Relaxed structures from a DFT study of interstitial Ta in WS2 (P63/mmc)

They can include metastable forms and reference structures, such as a clean host or a free molecule. Learned potentials proposed many of the starting structures, and made any amorphous part.

A periodic cell (S36TaW18, charge +4, net moment 1 μB), relaxed in DD-RSH-CAM:
55
Lattice="9.5115 0 0 4.7557 8.2372 0 0 0 12.4942" pbc="T T T"
Ta 14.263 8.235 0
S 7.873 0.961 1.538
S 1.64 0.891 1.591
S 4.746 0.921 1.581
S 3.163 3.67 1.571
S 6.341 3.675 1.566
S 9.509 3.69 1.573
S 4.812 6.376 1.589
S 7.941 6.406 1.594
S 11.076 6.407 1.577
W 3.178 1.848 3.128
W 6.316 1.846 3.117
W 9.505 1.838 3.099
W 4.747 4.552 3.124
W 7.916 4.573 3.134
W 11.094 4.577 3.127
W 9.507 7.329 3.138
W 12.674 7.322 3.096
W 6.365 7.304 3.167
S 7.927 0.922 4.649
S 1.581 0.934 4.675
S 4.758 0.938 4.688
S 9.51 3.648 4.672
S 3.17 3.671 4.69
S 6.329 3.659 4.689
S 4.741 6.405 4.673
S 7.942 6.401 4.706
S 11.117 6.424 4.673
S 3.151 1.814 7.813
S 6.325 1.836 7.782
S 9.525 1.833 7.814
S 4.757 4.589 7.816
S 7.938 4.578 7.8
S 11.096 4.566 7.798
S 6.34 7.315 7.838
S 9.509 7.299 7.8
S 12.685 7.303 7.813
W 4.76 0.908 9.349
W 7.903 0.933 9.32
W 1.594 0.916 9.389
W 3.173 3.661 9.36
W 6.351 3.665 9.354
W 9.52 3.685 9.365
W 4.761 6.399 9.388
W 7.95 6.391 9.371
W 11.088 6.388 9.36
S 3.19 1.83 10.91
S 6.326 1.831 10.894
S 9.457 1.858 10.9
S 4.757 4.548 10.915
S 7.926 4.562 10.922
S 11.104 4.567 10.916
S 9.52 7.316 10.907
S 12.627 7.346 10.896
S 6.391 7.279 10.95

A periodic cell (S36TaW18, charge -5), relaxed in DD-RSH-CAM:
55
Lattice="9.5115 0 0 4.7557 8.2372 0 0 0 12.4942" pbc="T T T"
Ta 3.145 1.824 0.427
S 1.459 0.849 1.56
S 4.846 0.887 1.59
S 3.192 3.743 1.606
S 7.922 0.963 1.738
S 6.347 3.665 1.678
S 9.534 3.655 1.69
S 4.783 6.389 1.742
S 7.934 6.429 1.694
S 11.084 6.394 1.747
W 3.172 1.829 3.249
W 7.931 4.579 3.248
W 6.324 1.888 3.294
W 9.5 1.876 3.305
W 4.796 4.537 3.292
W 11.065 4.551 3.305
W 6.375 7.281 3.311
W 9.476 7.285 3.311
W 12.671 7.322 3.252
S 1.603 0.922 4.794
S 4.736 0.915 4.801
S 7.908 0.902 4.812
S 3.172 3.641 4.805
S 6.376 3.681 4.844
S 9.483 3.673 4.834
S 4.732 6.403 4.809
S 7.924 6.376 4.837
S 11.117 6.41 4.813
S 3.176 1.833 7.661
S 9.476 1.829 7.662
S 6.38 1.857 7.671
S 4.804 4.587 7.681
S 7.947 4.585 7.745
S 11.055 4.599 7.669
S 6.312 7.294 7.652
S 9.527 7.274 7.661
S 12.673 7.322 7.728
W 1.537 0.882 9.171
W 4.812 0.865 9.16
W 3.156 3.732 9.164
W 7.911 6.481 9.246
W 7.925 0.939 9.26
W 9.559 3.616 9.258
W 6.344 3.651 9.255
W 4.774 6.404 9.256
W 11.073 6.39 9.252
S 3.178 1.831 10.689
S 6.296 1.819 10.808
S 9.556 1.793 10.829
S 11.131 4.549 10.818
S 4.73 4.55 10.798
S 7.943 4.596 10.784
S 12.674 7.32 10.813
S 6.328 7.377 10.822
S 9.507 7.362 10.811

A periodic cell (S36TaW18, charge -4, net moment 1 μB), relaxed in DD-RSH-CAM:
55
Lattice="9.5115 0 0 4.7557 8.2372 0 0 0 12.4942" pbc="T T T"
Ta 3.131 1.788 0.444
S 1.374 0.814 1.542
S 4.857 0.905 1.625
S 3.202 3.709 1.626
S 7.902 0.951 1.741
S 6.345 3.666 1.686
S 9.528 3.656 1.689
S 4.759 6.372 1.721
S 7.933 6.423 1.687
S 11.102 6.394 1.711
W 7.931 4.58 3.242
W 12.673 7.309 3.247
W 3.194 1.834 3.279
W 9.501 1.85 3.283
W 6.327 1.89 3.304
W 4.795 4.545 3.294
W 11.084 4.56 3.277
W 6.339 7.308 3.264
W 9.507 7.31 3.269
S 1.608 0.926 4.787
S 4.752 0.908 4.814
S 7.921 0.904 4.812
S 3.172 3.658 4.812
S 6.384 3.693 4.846
S 9.497 3.67 4.811
S 4.754 6.415 4.805
S 7.925 6.406 4.795
S 11.1 6.409 4.797
S 3.175 1.835 7.668
S 9.478 1.838 7.675
S 6.379 1.858 7.681
S 4.797 4.587 7.691
S 7.942 4.584 7.742
S 11.062 4.597 7.682
S 6.32 7.288 7.662
S 9.523 7.278 7.674
S 12.673 7.32 7.73
W 1.544 0.879 9.173
W 4.808 0.877 9.172
W 3.159 3.723 9.181
W 7.927 0.934 9.264
W 9.55 3.637 9.265
W 6.348 3.657 9.263
W 4.773 6.407 9.262
W 11.079 6.394 9.259
W 7.913 6.463 9.254
S 3.167 1.819 10.697
S 6.303 1.819 10.809
S 9.556 1.798 10.82
S 4.734 4.556 10.803
S 7.94 4.593 10.799
S 11.127 4.555 10.822
S 12.676 7.321 10.818
S 6.336 7.373 10.823
S 9.505 7.363 10.814

A periodic cell (S36TaW18, charge +1, net moment 2 μB), relaxed in DD-RSH-CAM:
55
Lattice="9.5115 0 0 4.7557 8.2372 0 0 0 12.4942" pbc="T T T"
S 4.758 0.915 1.625
S 3.171 3.661 1.633
S 6.344 3.665 1.626
S 9.512 3.66 1.646
S 7.923 6.414 1.645
S 11.105 6.417 1.647
S 1.54 0.914 1.707
S 7.97 0.926 1.702
S 4.764 6.425 1.696
W 3.183 1.828 3.18
W 6.321 1.835 3.181
W 4.752 4.559 3.183
W 7.93 4.579 3.195
W 11.088 4.577 3.193
W 6.358 7.3 3.25
W 9.508 7.329 3.19
W 12.663 7.307 3.242
W 9.503 1.887 3.272
S 4.76 0.926 4.741
S 3.179 3.656 4.735
S 6.335 3.658 4.737
S 1.609 0.928 4.77
S 7.902 0.928 4.769
S 9.514 3.709 4.778
S 4.755 6.381 4.766
S 7.952 6.401 4.765
S 11.08 6.403 4.759
S 3.187 1.835 7.729
S 6.314 1.836 7.722
S 9.513 1.856 7.721
S 4.753 4.529 7.71
S 6.364 7.309 7.718
S 9.506 7.311 7.746
S 12.658 7.308 7.717
S 7.932 4.579 7.75
S 11.088 4.581 7.752
W 1.603 0.93 9.246
W 7.909 0.938 9.237
W 4.764 6.351 9.215
W 4.759 0.908 9.297
W 3.179 3.66 9.295
W 6.337 3.658 9.293
W 9.514 3.678 9.305
W 7.946 6.402 9.307
W 11.083 6.41 9.307
S 3.162 1.82 10.84
S 6.344 1.823 10.843
S 9.504 1.812 10.791
S 4.755 4.577 10.842
S 6.296 7.312 10.786
S 12.726 7.323 10.78
S 7.923 4.572 10.862
S 11.096 4.576 10.855
S 9.509 7.322 10.863
Ta 9.507 0.001 12.491

A periodic cell (S36TaW18, net moment 3 μB), relaxed in DD-RSH-CAM:
55
Lattice="9.5115 0 0 4.7557 8.2372 0 0 0 12.4942" pbc="T T T"
Ta 2.931 1.528 0.557
S 1.04 0.671 1.379
S 3.202 3.676 1.627
S 9.525 3.678 1.649
S 7.953 6.442 1.636
S 4.897 0.906 1.686
S 7.87 0.942 1.692
S 6.365 3.68 1.675
S 4.728 6.355 1.659
S 11.119 6.407 1.667
W 9.473 1.849 3.205
W 4.774 4.575 3.234
W 7.947 4.604 3.197
W 11.109 4.565 3.212
W 6.317 7.319 3.154
W 9.535 7.326 3.227
W 12.684 7.319 3.221
W 3.312 1.87 3.288
W 6.367 1.87 3.273
S 1.631 0.945 4.668
S 7.927 6.443 4.735
S 4.826 0.892 4.824
S 7.962 0.916 4.792
S 3.184 3.705 4.795
S 6.391 3.723 4.79
S 9.526 3.686 4.751
S 4.79 6.434 4.754
S 11.113 6.397 4.762
S 3.169 1.836 7.725
S 6.373 1.844 7.72
S 9.511 1.831 7.742
S 4.779 4.601 7.726
S 11.073 4.589 7.725
S 6.339 7.323 7.744
S 9.511 7.294 7.722
S 7.928 4.58 7.751
S 12.68 7.32 7.75
W 4.8 0.9 9.233
W 3.177 3.714 9.244
W 1.579 0.916 9.284
W 7.935 0.923 9.295
W 6.346 3.668 9.291
W 9.519 3.664 9.296
W 4.765 6.417 9.299
W 7.931 6.419 9.298
W 11.093 6.406 9.292
S 3.23 1.867 10.727
S 6.332 1.822 10.83
S 9.511 1.834 10.846
S 4.747 4.579 10.835
S 7.924 4.576 10.847
S 11.105 4.572 10.84
S 9.511 7.34 10.837
S 12.674 7.321 10.847
S 6.349 7.327 10.853

A periodic cell (S36TaW18, net moment 5 μB), relaxed in DD-RSH-CAM:
55
Lattice="9.5115 0 0 4.7557 8.2372 0 0 0 12.4942" pbc="T T T"
Ta 3.168 1.829 0.402
S 1.486 0.86 1.693
S 4.852 0.867 1.696
S 7.924 0.927 1.718
S 6.344 3.662 1.708
S 9.516 3.661 1.704
S 3.177 3.766 1.698
S 4.762 6.4 1.716
S 7.928 6.411 1.703
S 11.095 6.404 1.711
W 3.165 1.825 3.28
W 6.351 1.845 3.281
W 9.488 1.843 3.281
W 4.774 4.576 3.28
W 7.927 4.576 3.25
W 11.073 4.578 3.277
W 6.341 7.292 3.279
W 9.502 7.295 3.277
W 12.676 7.316 3.252
S 1.585 0.914 4.806
S 4.753 0.913 4.807
S 7.923 0.903 4.818
S 3.17 3.66 4.807
S 6.361 3.672 4.821
S 9.497 3.668 4.818
S 4.747 6.409 4.816
S 7.926 6.393 4.818
S 11.103 6.409 4.814
S 3.172 1.831 7.652
S 6.375 1.847 7.678
S 9.477 1.843 7.679
S 4.788 4.594 7.68
S 7.93 4.578 7.721
S 11.066 4.594 7.679
S 6.333 7.286 7.677
S 9.515 7.285 7.678
S 12.679 7.32 7.716
W 1.549 0.894 9.173
W 4.802 0.893 9.174
W 3.175 3.712 9.176
W 7.929 0.924 9.255
W 6.345 3.663 9.255
W 9.523 3.659 9.256
W 4.765 6.406 9.255
W 7.929 6.422 9.254
W 11.092 6.404 9.253
S 3.169 1.827 10.597
S 6.317 1.819 10.792
S 9.533 1.814 10.793
S 4.737 4.562 10.792
S 7.929 4.579 10.806
S 11.116 4.563 10.795
S 6.339 7.348 10.793
S 9.51 7.345 10.793
S 12.679 7.319 10.808

A periodic cell (S36TaW18, charge +1, net moment 4 μB), relaxed in HSE06:
55
Lattice="9.5115 0 0 4.7557 8.2372 0 0 0 12.4942" pbc="T T T"
Ta 1.594 2.725 0.001
S 7.926 6.374 1.649
S 1.583 0.905 1.7
S 4.753 0.886 1.667
S 7.93 0.885 1.669
S 3.158 3.62 1.717
S 6.35 3.632 1.658
S 9.525 3.617 1.704
S 4.759 6.379 1.66
S 11.098 6.369 1.668
W 6.33 1.796 3.211
W 4.767 4.548 3.201
W 7.917 4.547 3.22
W 6.338 7.277 3.216
W 9.501 7.284 3.209
W 12.674 7.284 3.21
W 3.182 1.778 3.26
W 9.494 1.79 3.259
W 11.085 4.559 3.26
S 1.584 0.866 4.788
S 4.775 0.87 4.775
S 7.906 0.873 4.774
S 3.191 3.64 4.775
S 6.342 3.636 4.758
S 9.495 3.637 4.792
S 4.76 6.372 4.757
S 7.915 6.371 4.76
S 11.095 6.396 4.773
S 3.187 1.818 7.702
S 6.342 1.82 7.737
S 9.491 1.815 7.721
S 4.775 4.582 7.72
S 7.907 4.586 7.72
S 11.098 4.588 7.707
S 6.343 7.297 7.722
S 9.523 7.321 7.734
S 12.678 7.32 7.738
W 1.597 0.896 9.235
W 3.188 3.665 9.236
W 9.5 3.678 9.235
W 4.766 0.908 9.274
W 7.915 0.907 9.294
W 6.352 3.66 9.283
W 4.763 6.408 9.285
W 7.937 6.408 9.286
W 11.1 6.415 9.279
S 3.159 1.837 10.788
S 6.333 1.824 10.837
S 9.524 1.837 10.78
S 11.097 4.55 10.796
S 4.751 4.57 10.826
S 7.928 4.57 10.829
S 6.34 7.324 10.827
S 9.512 7.319 10.846
S 12.679 7.313 10.835

A periodic cell (S36TaW18, charge +1, net moment 4 μB), relaxed in DD-RSH-CAM:
55
Lattice="9.5115 0 0 4.7557 8.2372 0 0 0 12.4942" pbc="T T T"
Ta 1.594 2.725 0
S 7.927 6.375 1.648
S 1.584 0.903 1.701
S 4.754 0.887 1.665
S 7.93 0.886 1.668
S 3.159 3.622 1.716
S 6.35 3.633 1.657
S 9.525 3.618 1.704
S 4.76 6.379 1.659
S 11.099 6.369 1.667
W 6.331 1.795 3.212
W 4.767 4.548 3.203
W 7.918 4.547 3.22
W 6.338 7.276 3.216
W 9.501 7.285 3.209
W 12.674 7.285 3.211
W 3.182 1.778 3.26
W 9.493 1.79 3.259
W 11.085 4.559 3.261
S 1.584 0.866 4.789
S 4.775 0.87 4.777
S 7.907 0.873 4.777
S 3.191 3.64 4.777
S 6.343 3.636 4.759
S 9.495 3.637 4.794
S 4.76 6.372 4.759
S 7.916 6.371 4.762
S 11.095 6.396 4.774
S 3.187 1.818 7.701
S 6.341 1.819 7.735
S 9.491 1.816 7.719
S 4.775 4.582 7.718
S 7.907 4.585 7.719
S 11.098 4.588 7.706
S 6.342 7.296 7.72
S 9.522 7.321 7.732
S 12.678 7.32 7.736
W 1.597 0.896 9.234
W 3.189 3.665 9.235
W 9.5 3.678 9.235
W 4.766 0.908 9.274
W 7.916 0.907 9.293
W 6.351 3.66 9.283
W 4.763 6.408 9.284
W 7.936 6.408 9.286
W 11.1 6.415 9.279
S 3.159 1.836 10.788
S 6.333 1.823 10.837
S 9.522 1.835 10.78
S 4.751 4.569 10.827
S 7.927 4.569 10.83
S 11.097 4.551 10.796
S 6.339 7.323 10.828
S 9.511 7.318 10.847
S 12.678 7.313 10.835
